Relaxed structures: Ga2S2Te

Hydrostatic pressure was applied to Ga2S2Te. The atoms and the lattice relaxed at each pressure.

Ga2S2Te (I41md), at 1 GPa, relaxed in PBEsol (GPAW):
{"group": "I4_1md", "cell": {"a": 7.001, "c": 10.031}, "sites": [["Ga", "8b", 0, 0.2237, 0.9103], ["S", "8b", 0, 0.2521, 0.1388], ["Te", "4a", 0, 0, 0.4935]]}

Ga2S2Te (I41md), at 2 GPa, relaxed in PBEsol (GPAW):
{"group": "I4_1md", "cell": {"a": 6.933, "c": 9.924}, "sites": [["Ga", "8b", 0, 0.2243, 0.9103], ["S", "8b", 0, 0.2494, 0.1406], ["Te", "4a", 0, 0, 0.4899]]}

Ga2S2Te (I41md), at 4 GPa, relaxed in PBEsol (GPAW):
{"group": "I4_1md", "cell": {"a": 6.815, "c": 9.759}, "sites": [["Ga", "8b", 0, 0.2255, 0.9104], ["S", "8b", 0, 0.2448, 0.1435], ["Te", "4a", 0, 0, 0.4838]]}
